Relaxed structures: Ca3In12Sn

In Ca3In12Sn, one In atom in 24 (site 3 of 5) was replaced by Mg or Pb. All runs used one cell of 32 atoms, in which the atoms and the lattice relaxed.

Ca3In12Sn (P4/mmm), relaxed in r2SCAN+rVV10:
{"group": "P4/mmm", "cell": {"a": 4.628, "c": 19.055}, "sites": [["Ca", "1a", 0, 0, 0], ["Ca", "2g", 0, 0, 0.2476], ["In", "1c", 0.5, 0.5, 0], ["In", "1d", 0.5, 0.5, 0.5], ["In", "2h", 0.5, 0.5, 0.2413], ["In", "4i", 0, 0.5, 0.1235], ["In", "4i", 0, 0.5, 0.372], ["Sn", "1b", 0, 0, 0.5]]}

Ca3In12Sn (P4/mmm), relaxed in HISS:
{"group": "P4/mmm", "cell": {"a": 4.669, "c": 19.241}, "sites": [["Ca", "1a", 0, 0, 0], ["Ca", "2g", 0, 0, 0.2484], ["In", "1c", 0.5, 0.5, 0], ["In", "1d", 0.5, 0.5, 0.5], ["In", "2h", 0.5, 0.5, 0.24], ["In", "4i", 0, 0.5, 0.1238], ["In", "4i", 0, 0.5, 0.3732], ["Sn", "1b", 0, 0, 0.5]]}

Mg substituting for In (site 3 of 5) in Ca3In12Sn (P4/mmm), 1 in 24, relaxed in r2SCAN:
{"group": "I4mm", "cell": {"a": 6.612, "c": 37.983}, "sites": [["Ca", "4b", 0, 0.5, 0.0005], ["Ca", "4b", 0, 0.5, 0.1238], ["Ca", "4b", 0, 0.5, 0.3763], ["In", "2a", 0, 0, 0.2506], ["In", "2a", 0, 0, 0.3773], ["In", "2a", 0, 0, 0.5071], ["In", "2a", 0, 0, 0.6183], ["In", "2a", 0, 0, 0.75], ["In", "2a", 0, 0, 0.8815], ["In", "2a", 0, 0, 0.9978], ["In", "8c", 0.2397, 0.2397, 0.0629], ["In", "8c", 0.2444, 0.2444, 0.4386], ["In", "8c", 0.2491, 0.2491, 0.1849], ["In", "8c", 0.2493, 0.2493, 0.8134], ["Mg", "2a", 0, 0, 0.124], ["Sn", "4b", 0, 0.5, 0.2464]]}

Mg substituting for In (site 3 of 5) in Ca3In12Sn (P4/mmm), 1 in 24, relaxed in PBEsol:
{"group": "I4mm", "cell": {"a": 6.549, "c": 37.513}, "sites": [["Ca", "4b", 0, 0.5, 0.0003], ["Ca", "4b", 0, 0.5, 0.1237], ["Ca", "4b", 0, 0.5, 0.3762], ["In", "2a", 0, 0, 0.25], ["In", "2a", 0, 0, 0.3775], ["In", "2a", 0, 0, 0.505], ["In", "2a", 0, 0, 0.6195], ["In", "2a", 0, 0, 0.7493], ["In", "2a", 0, 0, 0.8801], ["In", "2a", 0, 0, 0.9987], ["In", "8c", 0.2429, 0.2429, 0.0626], ["In", "8c", 0.2462, 0.2462, 0.4386], ["In", "8c", 0.249, 0.249, 0.185], ["In", "8c", 0.2495, 0.2495, 0.8136], ["Mg", "2a", 0, 0, 0.1232], ["Sn", "4b", 0, 0.5, 0.2484]]}

Mg substituting for In (site 3 of 5) in Ca3In12Sn (P4/mmm), 1 in 24, relaxed in r2SCAN+rVV10:
{"group": "I4mm", "cell": {"a": 6.564, "c": 37.755}, "sites": [["Ca", "4b", 0, 0.5, 0.0004], ["Ca", "4b", 0, 0.5, 0.1238], ["Ca", "4b", 0, 0.5, 0.3763], ["In", "2a", 0, 0, 0.2504], ["In", "2a", 0, 0, 0.3775], ["In", "2a", 0, 0, 0.5061], ["In", "2a", 0, 0, 0.6189], ["In", "2a", 0, 0, 0.7499], ["In", "2a", 0, 0, 0.8808], ["In", "2a", 0, 0, 0.9982], ["In", "8c", 0.2412, 0.2412, 0.0628], ["In", "8c", 0.2454, 0.2454, 0.4386], ["In", "8c", 0.2491, 0.2491, 0.1849], ["In", "8c", 0.2495, 0.2495, 0.8135], ["Mg", "2a", 0, 0, 0.1238], ["Sn", "4b", 0, 0.5, 0.2472]]}

Mg substituting for In (site 3 of 5) in Ca3In12Sn (P4/mmm), 1 in 24, relaxed in HSE06:
{"group": "I4mm", "cell": {"a": 6.657, "c": 38.058}, "sites": [["Ca", "4b", 0, 0.5, 0.0005], ["Ca", "4b", 0, 0.5, 0.1239], ["Ca", "4b", 0, 0.5, 0.376], ["In", "2a", 0, 0, 0.2501], ["In", "2a", 0, 0, 0.3762], ["In", "2a", 0, 0, 0.5087], ["In", "2a", 0, 0, 0.6174], ["In", "2a", 0, 0, 0.7491], ["In", "2a", 0, 0, 0.8823], ["In", "2a", 0, 0, 0.9964], ["In", "8c", 0.2372, 0.2372, 0.0629], ["In", "8c", 0.2418, 0.2418, 0.4385], ["In", "8c", 0.2486, 0.2486, 0.813], ["In", "8c", 0.2496, 0.2496, 0.1854], ["Mg", "2a", 0, 0, 0.1247], ["Sn", "4b", 0, 0.5, 0.2479]]}

Mg substituting for In (site 3 of 5) in Ca3In12Sn (P4/mmm), 1 in 24, relaxed in HISS:
{"group": "I4mm", "cell": {"a": 6.641, "c": 37.957}, "sites": [["Ca", "4b", 0, 0.5, 0.0004], ["Ca", "4b", 0, 0.5, 0.1238], ["Ca", "4b", 0, 0.5, 0.3759], ["In", "2a", 0, 0, 0.2501], ["In", "2a", 0, 0, 0.3751], ["In", "2a", 0, 0, 0.5114], ["In", "2a", 0, 0, 0.6158], ["In", "2a", 0, 0, 0.749], ["In", "2a", 0, 0, 0.884], ["In", "2a", 0, 0, 0.9942], ["In", "8c", 0.2334, 0.2334, 0.0629], ["In", "8c", 0.238, 0.238, 0.4384], ["In", "8c", 0.2478, 0.2478, 0.8128], ["In", "8c", 0.2496, 0.2496, 0.6856], ["Mg", "2a", 0, 0, 0.1258], ["Sn", "4b", 0, 0.5, 0.248]]}

Pb substituting for In (site 3 of 5) in Ca3In12Sn (P4/mmm), 1 in 24, relaxed in r2SCAN:
{"group": "I4mm", "cell": {"a": 6.577, "c": 38.825}, "sites": [["Ca", "4b", 0, 0.5, 0.124], ["Ca", "4b", 0, 0.5, 0.3761], ["Ca", "4b", 0, 0.5, 0.4993], ["In", "2a", 0, 0, 0.0008], ["In", "2a", 0, 0, 0.2497], ["In", "2a", 0, 0, 0.3815], ["In", "2a", 0, 0, 0.4961], ["In", "2a", 0, 0, 0.6205], ["In", "2a", 0, 0, 0.7512], ["In", "2a", 0, 0, 0.8782], ["In", "8c", 0.2455, 0.2455, 0.5606], ["In", "8c", 0.246, 0.246, 0.9378], ["In", "8c", 0.2478, 0.2478, 0.6875], ["In", "8c", 0.2485, 0.2485, 0.3142], ["Pb", "2a", 0, 0, 0.1197], ["Sn", "4b", 0, 0.5, 0.2514]]}

Pb substituting for In (site 3 of 5) in Ca3In12Sn (P4/mmm), 1 in 24, relaxed in PBEsol:
{"group": "I4mm", "cell": {"a": 6.524, "c": 38.205}, "sites": [["Ca", "4b", 0, 0.5, 0.1238], ["Ca", "4b", 0, 0.5, 0.3762], ["Ca", "4b", 0, 0.5, 0.4993], ["In", "2a", 0, 0, 0.0002], ["In", "2a", 0, 0, 0.2499], ["In", "2a", 0, 0, 0.38], ["In", "2a", 0, 0, 0.4972], ["In", "2a", 0, 0, 0.6212], ["In", "2a", 0, 0, 0.7513], ["In", "2a", 0, 0, 0.8779], ["In", "8c", 0.2466, 0.2466, 0.5606], ["In", "8c", 0.2474, 0.2474, 0.9379], ["In", "8c", 0.2476, 0.2476, 0.6873], ["In", "8c", 0.2489, 0.2489, 0.3143], ["Pb", "2a", 0, 0, 0.121], ["Sn", "4b", 0, 0.5, 0.2511]]}

Pb substituting for In (site 3 of 5) in Ca3In12Sn (P4/mmm), 1 in 24, relaxed in r2SCAN+rVV10:
{"group": "I4mm", "cell": {"a": 6.534, "c": 38.532}, "sites": [["Ca", "4b", 0, 0.5, 0.1239], ["Ca", "4b", 0, 0.5, 0.3762], ["Ca", "4b", 0, 0.5, 0.4993], ["In", "2a", 0, 0, 0.0008], ["In", "2a", 0, 0, 0.2498], ["In", "2a", 0, 0, 0.3809], ["In", "2a", 0, 0, 0.4965], ["In", "2a", 0, 0, 0.6209], ["In", "2a", 0, 0, 0.7512], ["In", "2a", 0, 0, 0.878], ["In", "8c", 0.2457, 0.2457, 0.5606], ["In", "8c", 0.2465, 0.2465, 0.9378], ["In", "8c", 0.2479, 0.2479, 0.6874], ["In", "8c", 0.2486, 0.2486, 0.3143], ["Pb", "2a", 0, 0, 0.1201], ["Sn", "4b", 0, 0.5, 0.2513]]}

Pb substituting for In (site 3 of 5) in Ca3In12Sn (P4/mmm), 1 in 24, relaxed in HSE06:
{"group": "I4mm", "cell": {"a": 6.617, "c": 38.917}, "sites": [["Ca", "4b", 0, 0.5, 0.1242], ["Ca", "4b", 0, 0.5, 0.3759], ["Ca", "4b", 0, 0.5, 0.4994], ["In", "2a", 0, 0, 0.001], ["In", "2a", 0, 0, 0.2499], ["In", "2a", 0, 0, 0.3817], ["In", "2a", 0, 0, 0.4957], ["In", "2a", 0, 0, 0.621], ["In", "2a", 0, 0, 0.7513], ["In", "2a", 0, 0, 0.8779], ["In", "8c", 0.2452, 0.2452, 0.5609], ["In", "8c", 0.2453, 0.2453, 0.9377], ["In", "8c", 0.2482, 0.2482, 0.6877], ["In", "8c", 0.2484, 0.2484, 0.3138], ["Pb", "2a", 0, 0, 0.1197], ["Sn", "4b", 0, 0.5, 0.2511]]}

Pb substituting for In (site 3 of 5) in Ca3In12Sn (P4/mmm), 1 in 24, relaxed in HISS:
{"group": "I4mm", "cell": {"a": 6.587, "c": 39.04}, "sites": [["Ca", "4b", 0, 0.5, 0.1246], ["Ca", "4b", 0, 0.5, 0.3758], ["Ca", "4b", 0, 0.5, 0.4993], ["In", "2a", 0, 0, 0.0056], ["In", "2a", 0, 0, 0.2499], ["In", "2a", 0, 0, 0.3853], ["In", "2a", 0, 0, 0.4911], ["In", "2a", 0, 0, 0.6225], ["In", "2a", 0, 0, 0.7514], ["In", "2a", 0, 0, 0.876], ["In", "8c", 0.2386, 0.2386, 0.9376], ["In", "8c", 0.2398, 0.2398, 0.561], ["In", "8c", 0.247, 0.247, 0.3135], ["In", "8c", 0.2489, 0.2489, 0.6881], ["Pb", "2a", 0, 0, 0.1169], ["Sn", "4b", 0, 0.5, 0.2507]]}
